Relaxed structures: Ba2SnO4

In Ba2SnO4, one Sn atom in 4 was replaced by Ga or In. All runs used one cell of 28 atoms, in which the atoms and the lattice relaxed.

Ga substituting for Sn in Ba2SnO4 (Pbam), 1 in 4, spin-polarized, relaxed in r2SCAN (VASP):
{"group": "C2", "cell": {"a": 13.041, "b": 7.653, "c": 10.085, "beta": 90.02}, "sites": [["Ba", "4c", 0.0412, 0.0052, 0.688], ["Ba", "4c", 0.0424, 0.5006, 0.6794], ["Ba", "4c", 0.2039, 0.0044, 0.1774], ["Ba", "4c", 0.2059, 0.4994, 0.1844], ["Ga", "2a", 0, 0.3459, 0], ["O", "4c", 0.0535, 0.2533, 0.1533], ["O", "4c", 0.0614, 0.7466, 0.1878], ["O", "4c", 0.0989, 0.5225, 0.9471], ["O", "4c", 0.1147, 0.9204, 0.9419], ["O", "4c", 0.1343, 0.0436, 0.4402], ["O", "4c", 0.14, 0.4638, 0.4409], ["O", "4c", 0.1841, 0.7507, 0.6666], ["O", "4c", 0.1997, 0.2542, 0.683], ["Sn", "2a", 0, 0.7417, 0], ["Sn", "4c", 0.2232, 0.249, 0.4882]]}

Ga substituting for Sn in Ba2SnO4 (Pbam), 1 in 4, spin-polarized, relaxed in PBE (VASP):
{"group": "C2", "cell": {"a": 13.22, "b": 7.832, "c": 10.095, "beta": 90.07}, "sites": [["Ba", "4c", 0.0451, 0.9955, 0.3099], ["Ba", "4c", 0.0463, 0.4956, 0.3191], ["Ba", "4c", 0.2002, 0.9987, 0.8218], ["Ba", "4c", 0.2026, 0.4996, 0.8144], ["Ga", "2a", 0, 0.651, 0], ["O", "4c", 0.0531, 0.7456, 0.8467], ["O", "4c", 0.0594, 0.2514, 0.8094], ["O", "4c", 0.0993, 0.4768, 0.0518], ["O", "4c", 0.1186, 0.0846, 0.0576], ["O", "4c", 0.1275, 0.9542, 0.5625], ["O", "4c", 0.1315, 0.5409, 0.562], ["O", "4c", 0.1885, 0.2494, 0.3338], ["O", "4c", 0.1996, 0.7467, 0.3177], ["Sn", "2a", 0, 0.2553, 0], ["Sn", "4c", 0.2138, 0.7505, 0.516]]}

In substituting for Sn in Ba2SnO4 (Pbam), 1 in 4, spin-polarized, relaxed in r2SCAN (VASP):
{"group": "C2/m", "cell": {"a": 12.874, "b": 7.009, "c": 10.559, "beta": 90.28}, "sites": [["Ba", "8j", 0.0314, 0.2502, 0.8222], ["Ba", "8j", 0.2177, 0.2489, 0.323], ["In", "2c", 0, 0, 0.5], ["O", "4i", 0.0648, 0.5, 0.3219], ["O", "4i", 0.0663, 0, 0.3185], ["O", "4i", 0.1871, 0, 0.8236], ["O", "4i", 0.1872, 0.5, 0.8249], ["O", "8j", 0.1005, 0.2671, 0.5529], ["O", "8j", 0.1512, 0.2501, 0.0504], ["Sn", "2d", 0, 0.5, 0.5], ["Sn", "4i", 0.2498, 0, 0.9998]]}

In substituting for Sn in Ba2SnO4 (Pbam), 1 in 4, spin-polarized, relaxed in PBE (VASP):
{"group": "C2/m", "cell": {"a": 12.914, "b": 7.106, "c": 10.654, "beta": 90.24}, "sites": [["Ba", "8j", 0.0323, 0.2502, 0.8211], ["Ba", "8j", 0.2167, 0.2488, 0.3229], ["In", "2c", 0, 0, 0.5], ["O", "4i", 0.0645, 0.5, 0.3202], ["O", "4i", 0.0658, 0, 0.3174], ["O", "4i", 0.1874, 0, 0.8226], ["O", "4i", 0.1876, 0.5, 0.8241], ["O", "8j", 0.1027, 0.2675, 0.552], ["O", "8j", 0.1493, 0.2503, 0.0494], ["Sn", "2d", 0, 0.5, 0.5], ["Sn", "4i", 0.25, 0, 0.9996]]}
